Relaxed structures: Ti4VN4

Films of Ti4VN4 with (001) faces were cut to different thicknesses. Each has the bulk's composition, and bare surfaces. Indices refer to the conventional cell of the ordered crystal (I4/m). The in-plane lattice was held at the bulk's, and all atoms relaxed.

Ti4VN4 (I4/m), relaxed in r2SCAN+D3(BJ):
{"group": "I4/m", "cell": {"a": 6.533, "c": 4.229}, "sites": [["N", "8h", 0.0989, 0.7029, 0], ["Ti", "8h", 0.1047, 0.6945, 0.5], ["V", "2a", 0, 0, 0]]}

The (001) surface of Ti4VN4 (I4/m), 4.2 Å film, relaxed in r2SCAN:
18
Lattice="6.564 0 0 0 6.564 0 0 0 15.1104" pbc="T T F"
N 3.966 1.314 6.4
N 1.314 2.598 6.4
N 5.25 3.966 6.4
N 2.598 5.25 6.4
Ti 2.057 0.721 6.591
Ti 5.843 2.057 6.591
V 3.282 3.282 6.604
Ti 0.721 4.507 6.591
Ti 4.507 5.843 6.591
V 0 0 8.506
Ti 4.003 1.225 8.519
Ti 1.225 2.561 8.519
Ti 5.339 4.003 8.519
Ti 2.561 5.339 8.519
N 1.968 0.684 8.71
N 5.88 1.968 8.71
N 0.684 4.596 8.71
N 4.596 5.88 8.71

The (001) surface of Ti4VN4 (I4/m), 4.2 Å film, relaxed in PBEsol:
18
Lattice="6.5252 0 0 0 6.5252 0 0 0 15.1104" pbc="T T F"
N 3.942 1.312 6.404
N 1.312 2.583 6.404
N 5.213 3.942 6.404
N 2.583 5.213 6.404
Ti 2.048 0.716 6.601
Ti 5.809 2.048 6.601
V 3.263 3.263 6.593
Ti 0.716 4.477 6.601
Ti 4.477 5.809 6.601
V 0 0 8.518
Ti 3.979 1.215 8.509
Ti 1.215 2.546 8.509
Ti 5.311 3.979 8.509
Ti 2.546 5.311 8.509
N 1.95 0.68 8.707
N 5.845 1.95 8.707
N 0.68 4.575 8.707
N 4.575 5.845 8.707

The (001) surface of Ti4VN4 (I4/m), 4.2 Å film, relaxed in r2SCAN+D3(BJ):
18
Lattice="6.5334 0 0 0 6.5334 0 0 0 15.1104" pbc="T T F"
N 3.947 1.309 6.397
N 1.309 2.586 6.397
N 5.225 3.947 6.397
N 2.586 5.225 6.397
Ti 2.042 0.712 6.591
Ti 5.821 2.042 6.591
V 3.267 3.267 6.6
Ti 0.712 4.491 6.591
Ti 4.491 5.821 6.591
V 0 0 8.511
Ti 3.979 1.225 8.52
Ti 1.225 2.555 8.52
Ti 5.309 3.979 8.52
Ti 2.555 5.309 8.52
N 1.958 0.68 8.714
N 5.853 1.958 8.714
N 0.68 4.576 8.714
N 4.576 5.853 8.714

The (001) surface of Ti4VN4 (I4/m), 6.3 Å film, spin-polarized, relaxed in r2SCAN:
27
Lattice="6.564 0 0 0 6.564 0 0 0 17.2208" pbc="T T F"
N 3.983 1.298 6.406
N 1.298 2.581 6.406
N 5.266 3.983 6.406
N 2.581 5.266 6.406
V 3.282 3.282 6.54
Ti 2.08 0.748 6.613
Ti 5.816 2.08 6.613
Ti 0.748 4.484 6.613
Ti 4.484 5.816 6.613
V 0 0 8.61
N 1.983 0.634 8.61
Ti 3.96 1.328 8.61
N 5.93 1.983 8.61
Ti 1.328 2.604 8.61
Ti 5.236 3.96 8.61
N 0.634 4.581 8.61
Ti 2.604 5.236 8.61
N 4.581 5.93 8.61
Ti 2.08 0.748 10.608
Ti 5.816 2.08 10.608
Ti 0.748 4.484 10.608
Ti 4.484 5.816 10.608
V 3.282 3.282 10.68
N 3.983 1.298 10.815
N 1.298 2.581 10.815
N 5.266 3.983 10.815
N 2.581 5.266 10.815

The (001) surface of Ti4VN4 (I4/m), 6.3 Å film, spin-polarized, relaxed in PBEsol:
27
Lattice="6.5252 0 0 0 6.5252 0 0 0 17.2208" pbc="T T F"
N 3.948 1.308 6.419
N 1.308 2.577 6.419
N 5.217 3.948 6.419
N 2.577 5.217 6.419
Ti 2.061 0.736 6.62
Ti 5.789 2.061 6.62
V 3.263 3.263 6.567
Ti 0.736 4.465 6.62
Ti 4.465 5.789 6.62
V 0 0 8.61
N 1.953 0.626 8.61
Ti 3.93 1.315 8.61
N 5.899 1.953 8.61
Ti 1.315 2.595 8.61
Ti 5.21 3.93 8.61
N 0.626 4.572 8.61
Ti 2.595 5.21 8.61
N 4.572 5.899 8.61
Ti 2.061 0.736 10.601
Ti 5.789 2.061 10.601
Ti 0.736 4.465 10.601
Ti 4.465 5.789 10.601
V 3.263 3.263 10.654
N 3.948 1.308 10.802
N 1.308 2.577 10.802
N 5.217 3.948 10.802
N 2.577 5.217 10.802

The (001) surface of Ti4VN4 (I4/m), 6.3 Å film, spin-polarized, relaxed in r2SCAN+D3(BJ):
27
Lattice="6.5334 0 0 0 6.5334 0 0 0 17.2208" pbc="T T F"
N 3.963 1.292 6.405
N 1.292 2.57 6.405
N 5.241 3.963 6.405
N 2.57 5.241 6.405
V 3.267 3.267 6.54
Ti 2.063 0.737 6.611
Ti 5.796 2.063 6.611
Ti 0.737 4.47 6.611
Ti 4.47 5.796 6.611
V 0 0 8.61
N 1.972 0.629 8.61
Ti 3.936 1.327 8.61
N 5.905 1.972 8.61
Ti 1.327 2.597 8.61
Ti 5.206 3.936 8.61
N 0.629 4.562 8.61
Ti 2.597 5.206 8.61
N 4.562 5.905 8.61
Ti 2.063 0.737 10.61
Ti 5.796 2.063 10.61
Ti 0.737 4.47 10.61
Ti 4.47 5.796 10.61
V 3.267 3.267 10.681
N 3.963 1.292 10.816
N 1.292 2.57 10.816
N 5.241 3.963 10.816
N 2.57 5.241 10.816

The (001) surface of Ti4VN4 (I4/m), 8.4 Å film, relaxed in r2SCAN:
36
Lattice="6.564 0 0 0 6.564 0 0 0 19.3311" pbc="T T F"
N 3.967 1.313 6.409
N 1.313 2.597 6.409
N 5.251 3.967 6.409
N 2.597 5.251 6.409
Ti 2.07 0.741 6.583
Ti 5.823 2.07 6.583
V 3.282 3.282 6.553
Ti 0.741 4.494 6.583
Ti 4.494 5.823 6.583
V 0 0 8.594
N 1.955 0.641 8.597
Ti 3.958 1.301 8.629
N 5.923 1.955 8.597
Ti 1.301 2.606 8.629
Ti 5.263 3.958 8.629
N 0.641 4.609 8.597
Ti 2.606 5.263 8.629
N 4.609 5.923 8.597
Ti 1.981 0.676 10.702
N 3.923 1.327 10.734
Ti 5.888 1.981 10.702
N 1.327 2.641 10.734
V 3.282 3.282 10.737
N 5.237 3.923 10.734
Ti 0.676 4.583 10.702
N 2.641 5.237 10.734
Ti 4.583 5.888 10.702
Ti 4.023 1.212 12.748
Ti 1.212 2.541 12.748
Ti 5.352 4.023 12.748
Ti 2.541 5.352 12.748
V 0 0 12.778
N 1.969 0.685 12.922
N 5.879 1.969 12.922
N 0.685 4.595 12.922
N 4.595 5.879 12.922

The (001) surface of Ti4VN4 (I4/m), 8.4 Å film, relaxed in PBEsol:
36
Lattice="6.5252 0 0 0 6.5252 0 0 0 19.3311" pbc="T T F"
N 3.942 1.312 6.429
N 1.312 2.583 6.429
N 5.213 3.942 6.429
N 2.583 5.213 6.429
Ti 2.059 0.731 6.607
Ti 5.794 2.059 6.607
V 3.263 3.263 6.561
Ti 0.731 4.466 6.607
Ti 4.466 5.794 6.607
V 0 0 8.588
N 1.941 0.641 8.609
Ti 3.942 1.281 8.634
N 5.884 1.941 8.609
Ti 1.281 2.584 8.634
Ti 5.244 3.942 8.634
N 0.641 4.584 8.609
Ti 2.584 5.244 8.634
N 4.584 5.884 8.609
Ti 1.981 0.679 10.697
N 3.903 1.321 10.722
Ti 5.846 1.981 10.697
N 1.321 2.622 10.722
V 3.263 3.263 10.743
N 5.204 3.903 10.722
Ti 0.679 4.544 10.697
N 2.622 5.204 10.722
Ti 4.544 5.846 10.697
Ti 3.994 1.203 12.724
Ti 1.203 2.531 12.724
Ti 5.322 3.994 12.724
Ti 2.531 5.322 12.724
V 0 0 12.77
N 1.95 0.68 12.902
N 5.846 1.95 12.902
N 0.68 4.575 12.902
N 4.575 5.846 12.902

The (001) surface of Ti4VN4 (I4/m), 8.4 Å film, relaxed in r2SCAN+D3(BJ):
36
Lattice="6.5334 0 0 0 6.5334 0 0 0 19.3311" pbc="T T F"
N 3.948 1.306 6.413
N 1.306 2.586 6.413
N 5.227 3.948 6.413
N 2.586 5.227 6.413
Ti 2.055 0.73 6.588
Ti 5.803 2.055 6.588
V 3.267 3.267 6.561
Ti 0.73 4.479 6.588
Ti 4.479 5.803 6.588
V 0 0 8.597
N 1.945 0.637 8.6
Ti 3.934 1.3 8.631
N 5.896 1.945 8.6
Ti 1.3 2.599 8.631
Ti 5.233 3.934 8.631
N 0.637 4.588 8.6
Ti 2.599 5.233 8.631
N 4.588 5.896 8.6
Ti 1.966 0.667 10.7
N 3.904 1.321 10.731
Ti 5.866 1.966 10.7
N 1.321 2.63 10.731
V 3.267 3.267 10.734
N 5.212 3.904 10.731
Ti 0.667 4.567 10.7
N 2.63 5.212 10.731
Ti 4.567 5.866 10.7
Ti 3.997 1.212 12.743
Ti 1.212 2.536 12.743
Ti 5.321 3.997 12.743
Ti 2.536 5.321 12.743
V 0 0 12.77
N 1.961 0.681 12.918
N 5.852 1.961 12.918
N 0.681 4.573 12.918
N 4.573 5.852 12.918
